Relaxed structures: Mn2SSe

Biaxial strain was applied to Mn2SSe in the (0001) plane. Positive strain is tensile. Indices refer to the conventional cell of the ordered crystal (R-3m). On the cubic axes of the simpler crystal in which S and Se aren't told apart, (0001) is of the type {111}. The atoms and the rest of the lattice relaxed, so that the only stress is the imposed one.

Mn2SSe (R-3m), spin-polarized, relaxed in PBE (VASP):
{"group": "R-3m", "cell": {"a": 3.722, "c": 18.126}, "sites": [["Mn", "6c", 0, 0, 0.2564], ["S", "3a", 0, 0, 0], ["Se", "3b", 0, 0, 0.5]]}

Mn2SSe (R-3m), spin-polarized, relaxed in r2SCAN (VASP):
{"group": "R-3m", "cell": {"a": 3.742, "c": 18.282}, "sites": [["Mn", "6c", 0, 0, 0.2546], ["S", "3a", 0, 0, 0], ["Se", "3b", 0, 0, 0.5]]}

Mn2SSe (R-3m), +1.5% biaxial strain in the (0001) plane, spin-polarized, relaxed in PBEsol (GPAW):
{"group": "R-3m", "cell": {"a": 3.713, "c": 17.445}, "sites": [["Mn", "6c", 0, 0, 0.2583], ["S", "3a", 0, 0, 0], ["Se", "3b", 0, 0, 0.5]]}

Mn2SSe (R-3m), +1.5% biaxial strain in the (0001) plane, spin-polarized, relaxed in PBE (VASP):
{"group": "R-3m", "cell": {"a": 3.779, "c": 17.906}, "sites": [["Mn", "6c", 0, 0, 0.2564], ["S", "3a", 0, 0, 0], ["Se", "3b", 0, 0, 0.5]]}

Mn2SSe (R-3m), +1.5% biaxial strain in the (0001) plane, spin-polarized, relaxed in r2SCAN (VASP):
{"group": "R-3m", "cell": {"a": 3.799, "c": 18.075}, "sites": [["Mn", "6c", 0, 0, 0.2546], ["S", "3a", 0, 0, 0], ["Se", "3b", 0, 0, 0.5]]}

Mn2SSe (R-3m), +3% biaxial strain in the (0001) plane, spin-polarized, relaxed in PBEsol (GPAW):
{"group": "R-3m", "cell": {"a": 3.768, "c": 17.203}, "sites": [["Mn", "6c", 0, 0, 0.2584], ["S", "3a", 0, 0, 0], ["Se", "3b", 0, 0, 0.5]]}

Mn2SSe (R-3m), +3% biaxial strain in the (0001) plane, spin-polarized, relaxed in PBE (VASP):
{"group": "R-3m", "cell": {"a": 3.834, "c": 17.689}, "sites": [["Mn", "6c", 0, 0, 0.2564], ["S", "3a", 0, 0, 0], ["Se", "3b", 0, 0, 0.5]]}

Mn2SSe (R-3m), +3% biaxial strain in the (0001) plane, spin-polarized, relaxed in r2SCAN (VASP):
{"group": "R-3m", "cell": {"a": 3.855, "c": 17.872}, "sites": [["Mn", "6c", 0, 0, 0.2546], ["S", "3a", 0, 0, 0], ["Se", "3b", 0, 0, 0.5]]}

Mn2SSe (R-3m), +4.5% biaxial strain in the (0001) plane, spin-polarized, relaxed in PBEsol (GPAW):
{"group": "R-3m", "cell": {"a": 3.823, "c": 16.968}, "sites": [["Mn", "6c", 0, 0, 0.2584], ["S", "3a", 0, 0, 0], ["Se", "3b", 0, 0, 0.5]]}

Mn2SSe (R-3m), +4.5% biaxial strain in the (0001) plane, spin-polarized, relaxed in PBE (VASP):
{"group": "R-3m", "cell": {"a": 3.89, "c": 17.468}, "sites": [["Mn", "6c", 0, 0, 0.2564], ["S", "3a", 0, 0, 0], ["Se", "3b", 0, 0, 0.5]]}

Mn2SSe (R-3m), +4.5% biaxial strain in the (0001) plane, spin-polarized, relaxed in r2SCAN (VASP):
{"group": "R-3m", "cell": {"a": 3.911, "c": 17.675}, "sites": [["Mn", "6c", 0, 0, 0.2545], ["S", "3a", 0, 0, 0], ["Se", "3b", 0, 0, 0.5]]}

Mn2SSe (R-3m), +4.5% biaxial strain in the (0001) plane, other dimensions held, spin-polarized, relaxed in PBEsol (GPAW):
{"group": "R-3m", "cell": {"a": 3.823, "c": 17.692}, "sites": [["Mn", "6c", 0, 0, 0.2569], ["S", "3a", 0, 0, 0], ["Se", "3b", 0, 0, 0.5]]}

Mn2SSe (R-3m), +4.5% biaxial strain in the (0001) plane, other dimensions held, spin-polarized, relaxed in PBE (VASP):
{"group": "R-3m", "cell": {"a": 3.89, "c": 18.128}, "sites": [["Mn", "6c", 0, 0, 0.2556], ["S", "3a", 0, 0, 0], ["Se", "3b", 0, 0, 0.5]]}

Mn2SSe (R-3m), +4.5% biaxial strain in the (0001) plane, other dimensions held, spin-polarized, relaxed in r2SCAN (VASP):
{"group": "R-3m", "cell": {"a": 3.911, "c": 18.277}, "sites": [["Mn", "6c", 0, 0, 0.2542], ["S", "3a", 0, 0, 0], ["Se", "3b", 0, 0, 0.5]]}
